Orthorhombic CrPd2Ni3P3 from first principles

This crystal was built from FeNiP (P-62m) by replacing Fe by Pd, then replacing 33.3% of the Pd by Cr in an ordered pattern.

We optimised the atoms and lattice with plane-wave r2SCAN in our DFT code, keeping the symmetry. For comparison we relaxed it with the hybrid HSE06 (our DFT code).

Computing times, on virtual CPUs of a shared AMD EPYC server
Method | k-points | One run
r2SCAN (our DFT code) | 6×6×9 | 2.7 min on 1 CPU
TPSS (VASP) | 6×6×9 | not given
rMS-RPBEl (VASP) | 6×6×9 | not given
HSE06 (our DFT code) | 6×6×9 | 97 s on 12 CPUs
HSEsol (our DFT code) | 6×6×9 | 77 s on 12 CPUs
PBEsol+DMFT (w2dynamics) | 10×6×6 | not given
One run is the wall time to compute the 9-atom cell from scratch, at fixed geometry with those k-points, plus any analysis of its bands, orbitals and charges, which differs between methods. DMFT's k-points and times are for primitive cells, which can have fewer atoms, and one run covers its bands and all the iterations of its loop.

r2SCAN tends to overstate a metal's moments. The formation energy's elemental references include orthorhombic P. HSE06 tends to make a metal's bands too wide and its moments too large, so a GGA is often nearer to measurement. Bulk CrPd2Ni3P3 was computed with parallel spins. At its relaxed geometry under PBEsol, the lower of two antiparallel starts ends within 15 meV per magnetic atom, so the true order is left open. That test may not hold for r2SCAN, which finds much larger moments.

Property | Method and value
Formation energy (eV/atom) | r2SCAN gives −0.519, HSE06 gives −0.578
Spin moment per atom (μB) | r2SCAN gives 0.22, HSE06 gives 0.25
Volume per atom (Å³) | r2SCAN gives 12.16, HSE06 gives 12.13

It has no band gap in r2SCAN. It has none in HSE06 or HSEsol either. Dynamical mean-field theory (PBEsol+DMFT in w2dynamics; U = 4.5 eV and J = 0.7 eV on Cr d; U = 8.5 eV and J = 0.93 eV on Ni d; U = 5.1 eV and J = 0.7 eV on Pd d; a static U of 2 eV on P p) describes the paramagnet at 600 K. Such results depend on U and J, and some true Mott insulators stay metals. The paramagnet is a bad metal, in which d electrons of Cr scatter too strongly to form quasiparticles, so it has no mass enhancement. It has unscreened d moments of up to 2.0 μB.

At 0 K, r2SCAN finds no imaginary vibration at the zone centre, though the machine-learned potential SevenNet-l3i5 finds it unstable, with imaginary vibration in a supercell of 72 atoms (down to 43i cm⁻¹). Its r2SCAN energy of mixing from PdNiP and CrNiP in the P-62m structure is −6 meV/atom.

data_CrPd2Ni3P3
_symmetry_space_group_name_H-M 'Amm2'
_symmetry_Int_Tables_number 38
_cell_length_a 3.575
_cell_length_b 10.153
_cell_length_c 6.031
_cell_angle_alpha 90
_cell_angle_beta 90
_cell_angle_gamma 90
loop_
_atom_site_label
_atom_site_fract_x
_atom_site_fract_y
_atom_site_fract_z
P1 0 0 0.0111
P2 0.5 0.1587 0.4944
Cr1 0 0 0.3997
Pd1 0 0.2989 0.3026
Ni1 0.5 0 0.7478
Ni2 0.5 0.1309 0.1237